Relaxed structures: MgAg

Films of MgAg with (110) faces were cut to different thicknesses. Each has the bulk's composition, and bare surfaces. The in-plane lattice was held at the bulk's, and all atoms relaxed.

The (110) surface of MgAg (Pm-3m), 4.6 Å film, relaxed in LDA (VASP):
4
Lattice="3.2398 0 0 0 4.5818 0 0 0 15.2857" pbc="T T F"
Mg 0 2.291 6.32
Ag 1.62 0 6.715
Ag 1.62 2.291 8.571
Mg 0 0 8.966

The (110) surface of MgAg (Pm-3m), 4.6 Å film, relaxed in revPBE (SIESTA):
4
Lattice="3.3756 0 0 0 4.7739 0 0 0 15.2857" pbc="T T F"
Mg 0 2.387 6.436
Ag 1.688 0 6.487
Mg 0 0 8.849
Ag 1.688 2.387 8.798

The (110) surface of MgAg (Pm-3m), 6.9 Å film, relaxed in LDA (VASP):
6
Lattice="3.2398 0 0 0 4.5818 0 0 0 17.5713" pbc="T T F"
Mg 0 2.291 6.426
Ag 1.62 0 6.616
Mg 0 0 8.786
Ag 1.62 2.291 8.786
Ag 1.62 0 10.956
Mg 0 2.291 11.146

The (110) surface of MgAg (Pm-3m), 6.9 Å film, relaxed in revPBE (SIESTA):
6
Lattice="3.3756 0 0 0 4.7739 0 0 0 17.5713" pbc="T T F"
Mg 0 2.387 6.367
Ag 1.688 0 6.456
Mg 0 0 8.786
Ag 1.688 2.387 8.786
Ag 1.688 0 11.116
Mg 0 2.387 11.204

The (110) surface of MgAg (Pm-3m), 9.1 Å film, relaxed in LDA (VASP):
8
Lattice="3.2398 0 0 0 4.5818 0 0 0 19.857" pbc="T T F"
Mg 0 2.291 6.331
Ag 1.62 0 6.662
Ag 1.62 2.291 8.64
Mg 0 0 8.884
Mg 0 2.291 10.973
Ag 1.62 0 11.217
Ag 1.62 2.291 13.195
Mg 0 0 13.526

The (110) surface of MgAg (Pm-3m), 9.1 Å film, relaxed in revPBE (SIESTA):
8
Lattice="3.3756 0 0 0 4.7739 0 0 0 19.857" pbc="T T F"
Mg 0 2.387 6.276
Ag 1.688 0 6.393
Mg 0 0 8.747
Ag 1.688 2.387 8.718
Ag 1.688 0 11.139
Mg 0 2.387 11.11
Ag 1.688 2.387 13.464
Mg 0 0 13.581

The (110) surface of MgAg (Pm-3m), 11.4 Å film, relaxed in LDA (VASP):
10
Lattice="3.2398 0 0 0 4.5818 0 0 0 22.1426" pbc="T T F"
Mg 0 2.291 6.401
Ag 1.62 0 6.632
Ag 1.62 2.291 8.749
Mg 0 0 8.82
Ag 1.62 0 11.071
Mg 0 2.291 11.071
Mg 0 0 13.323
Ag 1.62 2.291 13.394
Ag 1.62 0 15.511
Mg 0 2.291 15.741

The (110) surface of MgAg (Pm-3m), 11.4 Å film, relaxed in revPBE (SIESTA):
10
Lattice="3.3756 0 0 0 4.7739 0 0 0 22.1426" pbc="T T F"
Mg 0 2.387 6.256
Ag 1.688 0 6.356
Mg 0 0 8.687
Ag 1.688 2.387 8.692
Ag 1.688 0 11.071
Mg 0 2.387 11.071
Mg 0 0 13.456
Ag 1.688 2.387 13.451
Ag 1.688 0 15.786
Mg 0 2.387 15.886
